ZrTaNi4Si4 (Cmmm)

ZrTaNi4Si4 was modelled from NbNi2Si2 (I4/mmm) by replacing Nb by Ta, then replacing 50% of the Ta by Zr in an ordered pattern.

r2SCAN: meta-GGA DFT (our DFT code), gave the structure
HSE06: hybrid DFT (our DFT code), relaxed for itself
PBEsol: plane-wave DFT (our DFT code), relaxed for itself

Computing times, on virtual CPUs of a shared AMD EPYC server
Method | k-points | One run
r2SCAN (our DFT code) | 6×7×7 | 62 s on 1 CPU
r2SCAN (VASP) | 6×7×7 | not given
PBEsol (our DFT code) | 6×7×7 | 57 s on 1 CPU
LAK (VASP) | 6×7×7 | not given
HISS (our DFT code) | 6×7×7 | 71 s on 6 CPUs
HSE06 (our DFT code) | 6×7×7 | 85 s on 6 CPUs
One run is the wall time to compute the 10-atom cell from scratch, at fixed geometry with those k-points, plus any analysis of its bands, orbitals and charges, which differs between methods.

The properties listed below are for a state with no moment on Ni. HSE06 tends to make a metal's bands too wide and its moments too large, so a GGA is often nearer to measurement. The density of states is a broadened average over interpolated bands, and can be 20% or more from the value at the Fermi level itself.

The crystal is orthorhombic (Cmmm). Its primitive cell in POSCAR format:
ZrTaNi4Si4
1.0
-3.652 3.652 0
-3.6534 -3.6534 0
-1.8267 -1.8267 4.9002
Si Ni Zr Ta
4 4 1 1
Direct
0 0.6182 0.7636
0.5 0.1171 0.7658
0.5 0.8829 0.2342
0 0.3818 0.2364
0.7479 0 0.5
0.2521 0.5 0.5
0.7479 0.5 0.5
0.2521 0 0.5
0 0 0
0.5 0.5 0

At 0 K, PBEsol finds no imaginary vibration at the zone centre. Its r2SCAN energy of mixing from TaNi2Si2 and ZrNi2Si2 in the I4/mmm structure is +8 meV/atom.

Formation energy (eV/atom): r2SCAN gives −0.673, HSE06 gives −0.719, PBEsol gives −0.733
Volume per atom (Å³): r2SCAN gives 13.08, HSE06 gives 13.03, PBEsol gives 12.97
Bulk modulus (GPa): PBEsol gives 201
Density of states within 0.4 eV of E_F (states/eV per atom): r2SCAN gives 0.55, HSE06 gives 0.37, PBEsol gives 0.57
Shear modulus (GPa): PBEsol gives 86
Debye temperature from elasticity (K): PBEsol gives 468

It has no band gap in r2SCAN. It has none in HISS or HSE06 either.